Relaxed structures: C6H6I2N2O

In C6H6I2N2O, every I atom was replaced by Cl or Br. Each began in the structure of C6H6I2N2O, and the atoms and the lattice relaxed within its symmetry.

C6H6I2N2O (P-1), relaxed in HSE06+D3 (VASP):
{"group": "P-1", "cell": {"a": 7.774, "b": 7.85, "c": 8.197, "alpha": 80.76, "beta": 71.34, "gamma": 84.57}, "sites": [["C", "2i", 0.0502, 0.7137, 0.4376], ["C", "2i", 0.0557, 0.2436, 0.4021], ["C", "2i", 0.1381, 0.1205, 0.6999], ["C", "2i", 0.2083, 0.1332, 0.3924], ["C", "2i", 0.2473, 0.0686, 0.5454], ["C", "2i", 0.3318, 0.0763, 0.2262], ["H", "2i", 0.0131, 0.2948, 0.2897], ["H", "2i", 0.1665, 0.0757, 0.821], ["H", "2i", 0.1728, 0.6318, 0.4238], ["H", "2i", 0.2455, 0.2768, 0.0743], ["H", "2i", 0.361, 0.9779, 0.544], ["H", "2i", 0.4063, 0.1315, 0.9627], ["I", "2i", 0.1857, 0.6758, 0.0242], ["I", "2i", 0.3894, 0.5522, 0.7157], ["N", "2i", 0.0076, 0.7732, 0.2933], ["N", "2i", 0.3179, 0.1638, 0.0773], ["O", "2i", 0.4391, 0.9506, 0.2334]]}

C6H6I2N2O (P-1), relaxed in rVV10 (our DFT code):
{"group": "P-1", "cell": {"a": 7.575, "b": 7.628, "c": 8.213, "alpha": 80.27, "beta": 72.53, "gamma": 85.65}, "sites": [["C", "2i", 0.052, 0.2465, 0.3998], ["C", "2i", 0.0551, 0.7112, 0.4407], ["C", "2i", 0.14, 0.1177, 0.7002], ["C", "2i", 0.208, 0.1333, 0.392], ["C", "2i", 0.2492, 0.0658, 0.5464], ["C", "2i", 0.3314, 0.0755, 0.2271], ["H", "2i", 0.0077, 0.3001, 0.2863], ["H", "2i", 0.1701, 0.0713, 0.8221], ["H", "2i", 0.1808, 0.6284, 0.4279], ["H", "2i", 0.2382, 0.2805, 0.0714], ["H", "2i", 0.3647, 0.9724, 0.5469], ["H", "2i", 0.4027, 0.1322, 0.9622], ["I", "2i", 0.1893, 0.6767, 0.0247], ["I", "2i", 0.3981, 0.5437, 0.7116], ["N", "2i", 0.0096, 0.7736, 0.295], ["N", "2i", 0.3121, 0.1635, 0.0765], ["O", "2i", 0.4436, 0.9477, 0.2353]]}

C6H6I2N2O (P-1), relaxed in r2SCAN+D3(BJ) (our DFT code):
{"group": "P-1", "cell": {"a": 7.608, "b": 7.659, "c": 8.185, "alpha": 80.6, "beta": 72.04, "gamma": 85.94}, "sites": [["C", "2i", 0.0527, 0.2441, 0.4011], ["C", "2i", 0.0545, 0.7139, 0.4393], ["C", "2i", 0.1384, 0.1199, 0.7004], ["C", "2i", 0.2076, 0.1335, 0.3928], ["C", "2i", 0.248, 0.0684, 0.5465], ["C", "2i", 0.3317, 0.0763, 0.2276], ["H", "2i", 0.0092, 0.2956, 0.2881], ["H", "2i", 0.1676, 0.0759, 0.822], ["H", "2i", 0.1794, 0.633, 0.4256], ["H", "2i", 0.2429, 0.2795, 0.0737], ["H", "2i", 0.3629, 0.9773, 0.5463], ["H", "2i", 0.4048, 0.1328, 0.9641], ["I", "2i", 0.1864, 0.6772, 0.0274], ["I", "2i", 0.3897, 0.5486, 0.7162], ["N", "2i", 0.0099, 0.7741, 0.2946], ["N", "2i", 0.3147, 0.164, 0.0779], ["O", "2i", 0.441, 0.9502, 0.2356]]}

C6H6I2N2O (P-1), relaxed in r2SCAN+D3(BJ)-ATM (our DFT code):
{"group": "P-1", "cell": {"a": 7.66, "b": 7.691, "c": 8.184, "alpha": 80.52, "beta": 71.99, "gamma": 85.96}, "sites": [["C", "2i", 0.0527, 0.7154, 0.4402], ["C", "2i", 0.0542, 0.2426, 0.4003], ["C", "2i", 0.1392, 0.1207, 0.7002], ["C", "2i", 0.2084, 0.1332, 0.3925], ["C", "2i", 0.2485, 0.0692, 0.5465], ["C", "2i", 0.3321, 0.0761, 0.2275], ["H", "2i", 0.011, 0.2931, 0.287], ["H", "2i", 0.1682, 0.0776, 0.822], ["H", "2i", 0.177, 0.6353, 0.4269], ["H", "2i", 0.2471, 0.2803, 0.073], ["H", "2i", 0.363, 0.9791, 0.5466], ["H", "2i", 0.4068, 0.1334, 0.9637], ["I", "2i", 0.1849, 0.6782, 0.0285], ["I", "2i", 0.3889, 0.5505, 0.717], ["N", "2i", 0.0084, 0.7744, 0.2952], ["N", "2i", 0.3169, 0.1644, 0.0774], ["O", "2i", 0.4395, 0.9497, 0.236]]}

C6H6Cl2N2O (P-1), relaxed in rVV10 (our DFT code):
{"group": "P-1", "cell": {"a": 7.277, "b": 7.391, "c": 7.556, "alpha": 71.06, "beta": 80.36, "gamma": 85.67}, "sites": [["C", "2i", 0.101, 0.3236, 0.2358], ["C", "2i", 0.1125, 0.233, 0.5814], ["C", "2i", 0.1627, 0.108, 0.7479], ["C", "2i", 0.1642, 0.1882, 0.413], ["C", "2i", 0.2607, 0.0156, 0.4188], ["C", "2i", 0.3045, 0.8933, 0.5914], ["Cl", "2i", 0.3341, 0.7809, 0.9994], ["Cl", "2i", 0.4306, 0.603, 0.288], ["H", "2i", 0.0362, 0.3642, 0.5846], ["H", "2i", 0.1305, 0.1365, 0.8825], ["H", "2i", 0.159, 0.4221, 0.9478], ["H", "2i", 0.2997, 0.9697, 0.294], ["H", "2i", 0.3321, 0.2696, 0.0595], ["H", "2i", 0.3757, 0.7553, 0.6054], ["N", "2i", 0.1988, 0.3232, 0.0681], ["N", "2i", 0.2563, 0.9438, 0.7486], ["O", "2i", 0.0431, 0.576, 0.7489]]}

C6H6Cl2N2O (P-1), relaxed in r2SCAN+D3(BJ) (our DFT code):
{"group": "P-1", "cell": {"a": 7.252, "b": 7.379, "c": 7.584, "alpha": 79.97, "beta": 70.44, "gamma": 85.88}, "sites": [["C", "2i", 0.0167, 0.2639, 0.4195], ["C", "2i", 0.1044, 0.6918, 0.4083], ["C", "2i", 0.1075, 0.1557, 0.7453], ["C", "2i", 0.187, 0.1614, 0.4126], ["C", "2i", 0.23, 0.1033, 0.5794], ["C", "2i", 0.3223, 0.0994, 0.2351], ["Cl", "2i", 0.2106, 0.6665, 0.0121], ["Cl", "2i", 0.3882, 0.5687, 0.7261], ["H", "2i", 0.0291, 0.6929, 0.7036], ["H", "2i", 0.1354, 0.1205, 0.8787], ["H", "2i", 0.2413, 0.6165, 0.3923], ["H", "2i", 0.2665, 0.326, 0.0613], ["H", "2i", 0.3574, 0.0192, 0.5815], ["H", "2i", 0.42, 0.1582, 0.9497], ["N", "2i", 0.0537, 0.7441, 0.2533], ["N", "2i", 0.3203, 0.196, 0.0696], ["O", "2i", 0.4233, 0.9589, 0.2488]]}

C6H6Cl2N2O (P-1), relaxed in r2SCAN+D3(BJ)-ATM (our DFT code):
{"group": "P-1", "cell": {"a": 7.35, "b": 7.359, "c": 7.59, "alpha": 79.71, "beta": 70.43, "gamma": 85.94}, "sites": [["C", "2i", 0.0179, 0.2606, 0.4161], ["C", "2i", 0.1032, 0.6951, 0.4125], ["C", "2i", 0.1099, 0.1633, 0.7419], ["C", "2i", 0.189, 0.1637, 0.4101], ["C", "2i", 0.2333, 0.112, 0.5768], ["C", "2i", 0.3237, 0.1007, 0.2341], ["Cl", "2i", 0.21, 0.6676, 0.016], ["Cl", "2i", 0.3865, 0.5735, 0.7294], ["H", "2i", 0.0279, 0.7005, 0.7071], ["H", "2i", 0.1378, 0.1318, 0.8752], ["H", "2i", 0.2402, 0.6238, 0.3975], ["H", "2i", 0.2709, 0.3271, 0.0573], ["H", "2i", 0.3627, 0.0346, 0.5795], ["H", "2i", 0.4219, 0.1579, 0.9485], ["N", "2i", 0.0526, 0.7428, 0.2574], ["N", "2i", 0.3231, 0.1964, 0.0674], ["O", "2i", 0.4229, 0.9599, 0.2502]]}

C6H6Br2N2O (P-1), relaxed in r2SCAN+D3(BJ) (our DFT code):
{"group": "P-1", "cell": {"a": 7.361, "b": 7.504, "c": 7.739, "alpha": 71.83, "beta": 80.71, "gamma": 86.34}, "sites": [["Br", "2i", 0.3276, 0.7977, 0.9887], ["Br", "2i", 0.4361, 0.6102, 0.2848], ["C", "2i", 0.0883, 0.3277, 0.2332], ["C", "2i", 0.0891, 0.2387, 0.5695], ["C", "2i", 0.1406, 0.1209, 0.7306], ["C", "2i", 0.1488, 0.1982, 0.4056], ["C", "2i", 0.2533, 0.0358, 0.4106], ["C", "2i", 0.2957, 0.9203, 0.578], ["H", "2i", 0.0039, 0.3603, 0.5726], ["H", "2i", 0.1021, 0.1483, 0.8609], ["H", "2i", 0.1488, 0.416, 0.955], ["H", "2i", 0.2988, 0.9929, 0.2893], ["H", "2i", 0.31, 0.2615, 0.067], ["H", "2i", 0.3712, 0.7894, 0.5909], ["N", "2i", 0.1833, 0.321, 0.0728], ["N", "2i", 0.241, 0.9662, 0.7315], ["O", "2i", 0.0485, 0.5702, 0.7546]]}

C6H6Br2N2O (P-1), relaxed in r2SCAN+D3(BJ)-ATM (our DFT code):
{"group": "P-1", "cell": {"a": 7.394, "b": 7.548, "c": 7.741, "alpha": 71.77, "beta": 80.68, "gamma": 86.36}, "sites": [["Br", "2i", 0.3273, 0.7985, 0.988], ["Br", "2i", 0.4343, 0.6111, 0.2842], ["C", "2i", 0.0885, 0.3281, 0.233], ["C", "2i", 0.0905, 0.2389, 0.5693], ["C", "2i", 0.1419, 0.1213, 0.7301], ["C", "2i", 0.149, 0.1988, 0.4052], ["C", "2i", 0.2523, 0.0371, 0.4098], ["C", "2i", 0.2948, 0.9218, 0.577], ["H", "2i", 0.0064, 0.3602, 0.5728], ["H", "2i", 0.1044, 0.1483, 0.8606], ["H", "2i", 0.1492, 0.4175, 0.955], ["H", "2i", 0.297, 0.9946, 0.2883], ["H", "2i", 0.3104, 0.2648, 0.0666], ["H", "2i", 0.3696, 0.7915, 0.5895], ["N", "2i", 0.1838, 0.3229, 0.0725], ["N", "2i", 0.2412, 0.9671, 0.7307], ["O", "2i", 0.0483, 0.5714, 0.7543]]}

C6H6Br2N2O (P-1), held on the lattice of C6H6I2N2O, relaxed in HSE06+D3 (VASP):
{"group": "P-1", "cell": {"a": 7.787, "b": 7.844, "c": 8.19, "alpha": 71.33, "beta": 80.82, "gamma": 84.75}, "sites": [["Br", "2i", 0.3196, 0.8251, 0.9562], ["Br", "2i", 0.4147, 0.6495, 0.2353], ["C", "2i", 0.0843, 0.332, 0.2266], ["C", "2i", 0.0864, 0.2489, 0.5456], ["C", "2i", 0.1381, 0.1378, 0.6994], ["C", "2i", 0.1431, 0.2079, 0.3922], ["C", "2i", 0.2453, 0.0511, 0.4011], ["C", "2i", 0.2879, 0.943, 0.561], ["H", "2i", 0.0013, 0.3652, 0.5462], ["H", "2i", 0.0997, 0.1673, 0.8209], ["H", "2i", 0.1436, 0.4167, 0.9636], ["H", "2i", 0.2894, 0.0069, 0.2883], ["H", "2i", 0.2978, 0.268, 0.0725], ["H", "2i", 0.3626, 0.8169, 0.5748], ["N", "2i", 0.1781, 0.3281, 0.0766], ["N", "2i", 0.2367, 0.9885, 0.7049], ["O", "2i", 0.0489, 0.571, 0.7643]]}

C6H6Br2N2O (P-1), held on the lattice of C6H6I2N2O, relaxed in rVV10 (our DFT code):
{"group": "P-1", "cell": {"a": 7.568, "b": 7.645, "c": 8.211, "alpha": 80.16, "beta": 72.52, "gamma": 85.52}, "sites": [["Br", "2i", 0.1795, 0.6796, 0.0425], ["Br", "2i", 0.362, 0.5793, 0.7558], ["C", "2i", 0.0466, 0.2511, 0.401], ["C", "2i", 0.0628, 0.7068, 0.4397], ["C", "2i", 0.1375, 0.1305, 0.7022], ["C", "2i", 0.2063, 0.1426, 0.3936], ["C", "2i", 0.2484, 0.0788, 0.5486], ["C", "2i", 0.3307, 0.0836, 0.2286], ["H", "2i", 0.0005, 0.3007, 0.2875], ["H", "2i", 0.1683, 0.0872, 0.8245], ["H", "2i", 0.1915, 0.6285, 0.4269], ["H", "2i", 0.2622, 0.3035, 0.0709], ["H", "2i", 0.3655, 0.988, 0.551], ["H", "2i", 0.4131, 0.1455, 0.9644], ["N", "2i", 0.0145, 0.7645, 0.2944], ["N", "2i", 0.3218, 0.1794, 0.0769], ["O", "2i", 0.4322, 0.9476, 0.2382]]}

C6H6Br2N2O (P-1), held on the lattice of C6H6I2N2O, relaxed in r2SCAN+D3(BJ) (our DFT code):
{"group": "P-1", "cell": {"a": 7.624, "b": 7.656, "c": 8.184, "alpha": 80.44, "beta": 71.92, "gamma": 86.02}, "sites": [["Br", "2i", 0.1769, 0.6802, 0.0478], ["Br", "2i", 0.3551, 0.5812, 0.7642], ["C", "2i", 0.0471, 0.2484, 0.4006], ["C", "2i", 0.0623, 0.7095, 0.4401], ["C", "2i", 0.1358, 0.1356, 0.701], ["C", "2i", 0.2057, 0.1438, 0.3932], ["C", "2i", 0.2472, 0.0841, 0.5476], ["C", "2i", 0.3306, 0.0845, 0.2286], ["H", "2i", 0.0021, 0.2946, 0.2874], ["H", "2i", 0.1654, 0.096, 0.8231], ["H", "2i", 0.19, 0.6337, 0.4266], ["H", "2i", 0.2626, 0.2987, 0.071], ["H", "2i", 0.3641, 0.997, 0.5495], ["H", "2i", 0.4129, 0.1435, 0.9653], ["N", "2i", 0.0151, 0.7636, 0.2957], ["N", "2i", 0.3219, 0.177, 0.0773], ["O", "2i", 0.4311, 0.9522, 0.2388]]}

C6H6Br2N2O (P-1), held on the lattice of C6H6I2N2O, relaxed in r2SCAN+D3(BJ)-ATM (our DFT code):
{"group": "P-1", "cell": {"a": 7.682, "b": 7.683, "c": 8.183, "alpha": 71.89, "beta": 80.36, "gamma": 85.9}, "sites": [["Br", "2i", 0.3193, 0.8248, 0.951], ["Br", "2i", 0.4172, 0.647, 0.2346], ["C", "2i", 0.0845, 0.3313, 0.228], ["C", "2i", 0.0851, 0.248, 0.5469], ["C", "2i", 0.1367, 0.1369, 0.7], ["C", "2i", 0.1436, 0.2068, 0.3923], ["C", "2i", 0.2473, 0.0489, 0.3993], ["C", "2i", 0.2895, 0.9398, 0.5583], ["H", "2i", 0.0011, 0.6354, 0.4508], ["H", "2i", 0.0981, 0.1663, 0.8223], ["H", "2i", 0.1443, 0.4153, 0.9647], ["H", "2i", 0.2928, 0.0044, 0.2858], ["H", "2i", 0.2996, 0.2664, 0.0702], ["H", "2i", 0.3646, 0.8127, 0.5716], ["N", "2i", 0.1779, 0.3246, 0.0765], ["N", "2i", 0.2365, 0.9866, 0.703], ["O", "2i", 0.0483, 0.5701, 0.7613]]}
